Relaxed structures: CoPtCu

In CoPtCu, every Pt atom was replaced by Al or Pd. Each began in the structure of CoPtCu, and the atoms and the lattice relaxed within its symmetry.

CoPtCu (Imm2), spin-polarized, relaxed in LDA (VASP):
{"group": "Imm2", "cell": {"a": 2.643, "b": 3.572, "c": 7.708}, "sites": [["Co", "2a", 0, 0, 0.9969], ["Cu", "2a", 0, 0, 0.6587], ["Pt", "2a", 0, 0, 0.3303]]}

CoAlCu (I4mm), relaxed in OFR2 (VASP):
{"group": "I4mm", "cell": {"a": 2.829, "c": 8.598}, "sites": [["Al", "2a", 0, 0, 0.3357], ["Co", "2a", 0, 0, 0.9904], ["Cu", "2a", 0, 0, 0.6598]]}

CoAlCu (I4mm), relaxed in HSE06 (our DFT code):
{"group": "I4mm", "cell": {"a": 2.852, "c": 8.594}, "sites": [["Al", "2a", 0, 0, 0.3394], ["Co", "2a", 0, 0, 0.9862], ["Cu", "2a", 0, 0, 0.6603]]}

CoPdCu (Imm2), spin-polarized, relaxed in LDA (VASP):
{"group": "Imm2", "cell": {"a": 2.606, "b": 3.55, "c": 7.704}, "sites": [["Co", "2a", 0, 0, 0.9984], ["Cu", "2a", 0, 0, 0.6577], ["Pd", "2a", 0, 0, 0.3298]]}

CoPdCu (Imm2), spin-polarized, relaxed in r2SCAN (our DFT code):
{"group": "Imm2", "cell": {"a": 2.676, "b": 3.61, "c": 7.925}, "sites": [["Co", "2a", 0, 0, 0.9987], ["Cu", "2a", 0, 0, 0.6578], ["Pd", "2a", 0, 0, 0.3295]]}

CoPdCu (Imm2), spin-polarized, relaxed in HSE06 (our DFT code) (doubtful: it relaxed to a cell whose proportions differ from the given one's by over 8%):
{"group": "Imm2", "cell": {"a": 2.8, "b": 3.499, "c": 8.217}, "sites": [["Co", "2a", 0, 0, 0.9977], ["Cu", "2a", 0, 0, 0.6577], ["Pd", "2a", 0, 0, 0.3305]]}
